Crystal record: Cs4CuAg3O4 (Fmm2)

Cs4CuAg3O4 was modelled from RbAuO (I4/mmm) by replacing Rb by Cs, then replacing Au by Ag, then replacing 25% of the Ag by Cu in an ordered pattern.

How was it computed?
We optimised the atoms and lattice with plane-wave HSE06, keeping the symmetry. For comparison we relaxed it with r2SCAN, the machine-learned potential MACE-MPA-0 and r2SCAN+D3(BJ).

Computing times, on virtual CPUs of a shared AMD EPYC server
Method | k-points | One run
HSE06 | 3×3×3 | 72 s on 2 CPUs
r2SCAN | 5×5×5 | 2.2 min on 1 CPU
r2SCAN+D3(BJ) | 5×5×5 | 60 s on 1 CPU
RS-DDH | 3×3×3 | 69 s on 2 CPUs
MACE-MPA-0 | n/a | under 1 s on 1 CPU
One run is the wall time to compute the 12-atom cell from scratch, at fixed geometry with those k-points, plus any analysis of its bands, orbitals and charges, which differs between methods. One run of RS-DDH leaves out the run for its permittivity. Semilocal runs correct the energies, forces and stresses of HSE06 for a coarse k-mesh, and a single run's time leaves them out.

The HSE06 k-mesh is coarse, which can put its gap about 0.05 eV off.

Where are the atoms?
{"space_group": "Fmm2 (No. 42)", "abc_angstrom": [6.207, 14.264, 14.695], "angles": [90, 90, 90], "sites": [["O", "8c", 0, 0.3724, 0.1405], ["O", "8c", 0, 0.1435, 0.3601], ["Cs", "8c", 0, 0.3489, 0.3461], ["Cs", "8c", 0, 0.1551, 0.1551], ["Cu", "4a", 0, 0, 0.6394], ["Ag", "4a", 0, 0, 0.3562], ["Ag", "8c", 0, 0.364, 0.0005]]}

Cs has 4 O at 2.94 to 3.14 Å.

What does the calculation predict?
Property | HSE06 | r2SCAN | MACE-MPA-0 | r2SCAN+D3(BJ)
Band gap (eV) | 2.58 | 1.51 | n/a | 1.51
Formation energy (eV/atom) | −0.796 | −0.921 | −0.917 | −0.914
Volume per atom (Å³) | 27.10 | 26.47 | 27.64 | 25.83
Bulk modulus (GPa) | 23 | 25 | 23 | n/a
Harmonic-mean electron mass (m_e) | n/a | 0.421 | n/a | 0.402
Shear modulus (GPa) | 9 | 9 | 7 | n/a

In HSE06 the gap is direct. The hybrid RS-DDH in a DFT program disagrees on the band gap, giving 3.47 eV.

What is known of its stability?
At 0 K, PBEsol in a DFT program finds no imaginary vibration at the zone centre.